Relaxed structures: WMoGe2Si2

Biaxial strain was applied to WMoGe2Si2 in the (010) plane. Positive strain is tensile. Indices refer to the conventional cell of the ordered crystal (C2/m). The atoms and the rest of the lattice relaxed, so that the only stress is the imposed one.

WMoGe2Si2 (C2/m), -1.5% biaxial strain in the (010) plane, relaxed in PBEsol (GPAW):
{"group": "C2/m", "cell": {"a": 8.493, "b": 3.283, "c": 6.412, "beta": 112.02}, "sites": [["Ge", "4i", 0.1651, 0.5, 0.8302], ["Mo", "2a", 0, 0, 0], ["Si", "4i", 0.164, 0.5, 0.3355], ["W", "2c", 0, 0, 0.5]]}

WMoGe2Si2 (C2/m), -0.75% biaxial strain in the (010) plane, relaxed in PBEsol (GPAW):
{"group": "C2/m", "cell": {"a": 8.558, "b": 3.269, "c": 6.461, "beta": 112.02}, "sites": [["Ge", "4i", 0.165, 0.5, 0.8301], ["Mo", "2a", 0, 0, 0], ["Si", "4i", 0.1636, 0.5, 0.3354], ["W", "2c", 0, 0, 0.5]]}

WMoGe2Si2 (C2/m), +0.75% biaxial strain in the (010) plane, relaxed in PBEsol (GPAW):
{"group": "C2/m", "cell": {"a": 8.687, "b": 3.242, "c": 6.559, "beta": 112.02}, "sites": [["Ge", "4i", 0.1647, 0.5, 0.8297], ["Mo", "2a", 0, 0, 0], ["Si", "4i", 0.1628, 0.5, 0.3352], ["W", "2c", 0, 0, 0.5]]}

WMoGe2Si2 (C2/m), +1.5% biaxial strain in the (010) plane, relaxed in PBEsol (GPAW):
{"group": "C2/m", "cell": {"a": 8.752, "b": 3.229, "c": 6.608, "beta": 112.02}, "sites": [["Ge", "4i", 0.1645, 0.5, 0.8295], ["Mo", "2a", 0, 0, 0], ["Si", "4i", 0.1624, 0.5, 0.3351], ["W", "2c", 0, 0, 0.5]]}

WMoGe2Si2 (C2/m), +1.5% biaxial strain in the (010) plane, other dimensions held, relaxed in PBEsol (GPAW):
{"group": "C2/m", "cell": {"a": 8.752, "b": 3.255, "c": 6.608, "beta": 112.02}, "sites": [["Ge", "4i", 0.1644, 0.5, 0.8295], ["Mo", "2a", 0, 0, 0], ["Si", "4i", 0.1624, 0.5, 0.3351], ["W", "2c", 0, 0, 0.5]]}
